Magnetic moments of Sr6MnNb2O12 (C2/m)

The starting structure is that of Sr6RuIr2O12 (C2/m), with Ru replaced by Mn, and Ir replaced by Nb.

Method
VASP relaxed the atoms and the lattice in PBE+U, with PBE PAW potentials (O, Mn_pv, Sr_sv, Nb_pv), a 520 eV cutoff, Gaussian smearing of 0.05 eV, U = 3.9 eV on Mn d and 4×4×4 k-points along the computed cell's own vectors. r2SCAN was run once at that geometry, with no U, from the same starting spins. The spins are collinear and spin–orbit coupling is left out, so no moment has an orbital part. An atom's moment is the part within a sphere round it, so the atoms' moments needn't add up to the cell's. In a test, such moments on V to Ni lay typically 0.2 to 0.4 μB from measured ordered moments.

Computing times, on virtual CPUs of a shared server
Method | k-points | Work | Runs | Total CPU time
PBE+U (VASP) | 4×4×4 | 1 cell of 21 atoms, relaxed | 2 | 80 min
r2SCAN (VASP) | 4×4×4 | 1 cell of 21 atoms, fixed geometry | 1 | 91 min
A total includes any relaxation, mostly from another method's geometry, and further runs for band edges, spin states, other properties or references, whose cells and meshes can differ.

The PBE+U formation energy is against the pure elements, each relaxed by the same method but with no U on Mn. It includes the fitted corrections of Wang et al. (2021) that the Materials Project uses: −0.687 eV for each O and −1.668 eV for each Mn. In a test on known compounds, such values lay typically 0.05 eV per atom from measured enthalpies, and over 0.18 in one case of ten. It doesn't show whether the crystal is stable against other compounds.

Results
Net spin moment of the 21-atom cell: PBE+U gives 5.00 μB, r2SCAN gives 5.00 μB
Formation energy: PBE+U gives −3.112 eV/atom
Volume: PBE+U gives 15.20 Å³ per atom

In PBE+U the state given has parallel spins, and a gap at the computed k-points. Its spins started with sizes of 5 μB on Mn and 0.6 μB on Nb. The crystal was relaxed from a start with parallel spins. No other order was tried, so the true one is left open. The relaxation kept the symmetry of the atoms and their starting spins. Any distortions of under 0.02 Å were then averaged out.

Structure
The crystal is monoclinic (C2/m). Its 21-atom cell in JSON:
{"lattice_angstrom": [[8.6369, -2.8812, -0.0022], [8.6369, 2.8812, -0.0022], [-2.8807, 0.0, 6.4147]], "species": ["O", "O", "O", "O", "O", "O", "O", "O", "O", "O", "O", "O", "Mn", "Sr", "Sr", "Sr", "Sr", "Sr", "Sr", "Nb", "Nb"], "fractional": [[0.0611, 0.0611, 0.345], [0.7188, 0.7188, 0.3186], [0.3861, 0.3861, 0.3196], [0.6139, 0.6139, 0.6804], [0.2812, 0.2812, 0.6814], [0.9389, 0.9389, 0.655], [0.5, 0.0, 0.0], [0.1715, 0.6552, 0.0013], [0.8285, 0.3448, 0.9987], [0.0, 0.5, 0.0], [0.6552, 0.1715, 0.0013], [0.3448, 0.8285, 0.9987], [0.0, 0.0, 0.0], [0.1109, 0.1109, 0.7107], [0.7963, 0.7963, 0.704], [0.4491, 0.4491, 0.7075], [0.5509, 0.5509, 0.2925], [0.2037, 0.2037, 0.296], [0.8891, 0.8891, 0.2893], [0.3353, 0.3353, 0.0033], [0.6647, 0.6647, 0.9967]]}

Spin moments in μB, in the same order of atoms:
PBE+U: 0.03 0.00 0.00 0.00 0.00 0.03 0.00 0.02 0.02 0.00 0.02 0.02 4.55 0.00 0.00 0.00 0.00 0.00 0.00 0.04 0.04
r2SCAN: 0.05 0.00 0.00 0.00 0.00 0.05 0.00 0.02 0.02 0.00 0.02 0.02 4.44 0.00 0.00 0.00 0.00 0.00 0.00 0.06 0.06